Relaxed structures: InGaTe2

A uniaxial stress strained InGaTe2 along [100]. Positive strain is tensile. Indices refer to the conventional cell of the ordered crystal (I222). On the tetragonal axes of the simpler crystal in which Ga and In aren't told apart, [100] is of the type <001>. The atoms and the rest of the lattice relaxed, so that the only stress is the imposed one.

InGaTe2 (I222), -1% uniaxial strain along [100], relaxed in PBE (GPAW):
{"group": "I222", "cell": {"a": 6.915, "b": 8.397, "c": 8.479}, "sites": [["Ga", "2a", 0, 0, 0], ["Ga", "2d", 0, 0.5, 0], ["In", "2b", 0, 0.5, 0.5], ["In", "2c", 0, 0, 0.5], ["Te", "8k", 0.2328, 0.3178, 0.8215]]}

InGaTe2 (I222), +1% uniaxial strain along [100], relaxed in PBE (GPAW):
{"group": "I222", "cell": {"a": 7.055, "b": 8.348, "c": 8.44}, "sites": [["Ga", "2a", 0, 0, 0], ["Ga", "2d", 0, 0.5, 0], ["In", "2b", 0, 0.5, 0.5], ["In", "2c", 0, 0, 0.5], ["Te", "8k", 0.2328, 0.3182, 0.8224]]}

InGaTe2 (I222), +2% uniaxial strain along [100], relaxed in PBE (GPAW):
{"group": "I222", "cell": {"a": 7.125, "b": 8.324, "c": 8.422}, "sites": [["Ga", "2a", 0, 0, 0], ["Ga", "2d", 0, 0.5, 0], ["In", "2b", 0, 0.5, 0.5], ["In", "2c", 0, 0, 0.5], ["Te", "8k", 0.2328, 0.3185, 0.8229]]}

InGaTe2 (I222), +2% uniaxial strain along [100], other dimensions held, relaxed in PBE (GPAW):
{"group": "I222", "cell": {"a": 7.125, "b": 8.372, "c": 8.459}, "sites": [["Ga", "2a", 0, 0, 0], ["Ga", "2d", 0, 0.5, 0], ["In", "2b", 0, 0.5, 0.5], ["In", "2c", 0, 0, 0.5], ["Te", "8k", 0.2328, 0.3194, 0.8236]]}
